Relaxed structures: KLaNb2O6

Films of KLaNb2O6 with (100) faces were cut to different thicknesses. Each has the bulk's composition, and bare surfaces. The in-plane lattice was held at the bulk's, and all atoms relaxed.

KLaNb2O6 (I-42m), relaxed in PBEsol (Quantum ESPRESSO):
{"group": "I-42m", "cell": {"a": 5.642, "c": 8.042}, "sites": [["K", "2a", 0, 0, 0], ["La", "2b", 0, 0, 0.5], ["Nb", "4d", 0, 0.5, 0.25], ["O", "4c", 0, 0.5, 0], ["O", "8i", 0.2189, 0.2189, 0.2565]]}

The (100) surface of KLaNb2O6 (I-42m), 5.6 Å film, relaxed in r2SCAN (VASP):
20
Lattice="8.0777 0 0 0 5.6741 0 0 0 18.2896" pbc="T T F"
O 1.742 1.709 6.698
O 6.336 3.965 6.698
K 4.039 2.837 7.156
O 4.039 0 7.743
O 0 0 7.793
Nb 2.002 0.212 7.817
La 0 2.837 7.786
Nb 6.076 5.462 7.817
O 6.081 1.646 8.814
O 1.997 4.028 8.814
O 2.042 1.191 9.476
O 6.036 4.483 9.476
La 4.039 0 10.504
Nb 6.041 2.625 10.472
O 0 2.837 10.546
O 4.039 2.837 10.497
Nb 2.037 3.05 10.472
K 0 0 11.133
O 5.781 1.128 11.591
O 2.297 4.546 11.591

The (100) surface of KLaNb2O6 (I-42m), 5.6 Å film, relaxed in PBEsol (Quantum ESPRESSO):
20
Lattice="8.0419 0 0 0 5.642 0 0 0 18.2896" pbc="T T F"
O 1.731 1.744 6.719
O 6.311 3.898 6.719
K 4.021 2.821 7.133
O 4.021 0 7.724
O 0 0 7.767
Nb 1.989 0.227 7.812
Nb 6.053 5.415 7.812
La 0 2.821 7.864
O 6.038 1.602 8.834
O 2.004 4.04 8.834
O 2.017 1.219 9.455
O 6.025 4.423 9.455
La 4.021 0 10.426
Nb 6.01 2.594 10.477
O 4.021 2.821 10.522
Nb 2.032 3.048 10.477
O 0 2.821 10.566
K 0 0 11.157
O 5.752 1.077 11.57
O 2.29 4.565 11.57

The (100) surface of KLaNb2O6 (I-42m), 8.5 Å film, relaxed in r2SCAN (VASP):
30
Lattice="8.0777 0 0 0 5.6741 0 0 0 21.1093" pbc="T T F"
O 1.718 1.72 6.72
O 6.359 3.954 6.72
K 4.039 2.837 7.304
O 4.039 0 7.62
O 0 0 7.785
Nb 2.026 0.172 7.769
Nb 6.051 5.502 7.769
La 0 2.837 7.853
O 6.057 1.582 8.909
O 2.02 4.092 8.909
O 2.127 1.168 9.396
O 5.951 4.506 9.396
K 0 0 10.555
La 4.039 0 10.555
O 0 2.837 10.555
Nb 2.062 2.837 10.555
O 4.039 2.837 10.555
Nb 6.015 2.837 10.555
O 5.951 1.168 11.713
O 2.127 4.506 11.713
O 2.02 1.582 12.2
O 6.057 4.092 12.2
O 0 0 13.324
Nb 6.051 0.172 13.34
La 0 2.837 13.256
Nb 2.026 5.502 13.34
O 4.039 0 13.49
K 4.039 2.837 13.806
O 6.359 1.72 14.39
O 1.718 3.954 14.39

The (100) surface of KLaNb2O6 (I-42m), 8.5 Å film, relaxed in PBEsol (Quantum ESPRESSO):
30
Lattice="8.0419 0 0 0 5.642 0 0 0 21.1093" pbc="T T F"
O 1.709 1.724 6.742
O 6.333 3.918 6.742
K 4.021 2.821 7.318
O 4.021 0 7.628
O 0 0 7.792
Nb 2.016 0.17 7.782
Nb 6.026 5.472 7.782
La 0 2.821 7.889
O 6.026 1.569 8.919
O 2.016 4.073 8.919
O 2.114 1.16 9.404
O 5.928 4.482 9.404
K 0 0 10.555
La 4.021 0 10.555
O 0 2.821 10.555
Nb 2.053 2.821 10.555
O 4.021 2.821 10.555
Nb 5.989 2.821 10.555
O 5.928 1.16 11.705
O 2.114 4.482 11.705
O 2.016 1.569 12.19
O 6.026 4.073 12.19
La 0 2.821 13.22
O 0 0 13.317
Nb 6.026 0.17 13.328
Nb 2.016 5.472 13.328
O 4.021 0 13.481
K 4.021 2.821 13.792
O 6.333 1.724 14.368
O 1.709 3.918 14.368

The (100) surface of KLaNb2O6 (I-42m), 11.3 Å film, relaxed in r2SCAN (VASP):
40
Lattice="8.0777 0 0 0 5.6741 0 0 0 23.9289" pbc="T T F"
O 1.722 1.739 6.707
O 6.356 3.935 6.707
K 4.039 2.837 7.318
O 4.039 0 7.614
O 0 0 7.78
Nb 2.03 0.195 7.768
La 0 2.837 7.839
Nb 6.048 5.479 7.768
O 6.044 1.56 8.896
O 2.034 4.114 8.896
O 2.14 1.202 9.391
O 5.938 4.472 9.391
O 0 2.837 10.506
Nb 6.034 2.773 10.541
Nb 2.043 2.902 10.541
K 0 0 10.563
La 4.039 0 10.572
O 4.039 2.837 10.579
O 5.991 1.189 11.775
O 2.086 4.485 11.775
O 1.953 1.648 12.154
O 6.125 4.026 12.154
O 0 0 13.35
O 4.039 0 13.423
Nb 1.996 0.064 13.388
La 0 2.837 13.357
K 4.039 2.837 13.366
Nb 6.082 5.61 13.388
O 6.179 1.635 14.538
O 1.899 4.039 14.538
O 2.005 1.277 15.033
O 6.072 4.397 15.033
La 4.039 0 16.09
O 4.039 2.837 16.149
Nb 6.069 2.642 16.161
Nb 2.009 3.032 16.161
O 0 2.837 16.315
K 0 0 16.61
O 5.76 1.098 17.222
O 2.317 4.576 17.222

The (100) surface of KLaNb2O6 (I-42m), 11.3 Å film, relaxed in PBEsol (Quantum ESPRESSO):
40
Lattice="8.0419 0 0 0 5.642 0 0 0 23.9289" pbc="T T F"
O 1.71 1.744 6.733
O 6.331 3.898 6.733
K 4.021 2.821 7.302
O 4.021 0 7.638
O 0 0 7.794
Nb 2.017 0.196 7.788
Nb 6.025 5.446 7.788
La 0 2.821 7.883
O 6.012 1.545 8.913
O 2.029 4.097 8.913
O 2.12 1.2 9.407
O 5.922 4.442 9.407
La 4.021 0 10.546
O 0 2.821 10.519
K 0 0 10.573
Nb 6.01 2.749 10.552
O 4.021 2.821 10.587
Nb 2.032 2.893 10.552
O 5.961 1.167 11.768
O 2.081 4.475 11.768
O 1.94 1.654 12.161
O 6.102 3.988 12.161
O 0 0 13.341
O 4.021 0 13.41
Nb 1.989 0.072 13.377
La 0 2.821 13.383
K 4.021 2.821 13.356
Nb 6.053 5.57 13.377
O 6.141 1.621 14.522
O 1.901 4.021 14.522
O 1.991 1.276 15.016
O 6.05 4.366 15.016
La 4.021 0 16.046
Nb 6.038 2.625 16.141
O 4.021 2.821 16.135
Nb 2.004 3.017 16.141
O 0 2.821 16.291
K 0 0 16.626
O 5.731 1.077 17.196
O 2.31 4.565 17.196
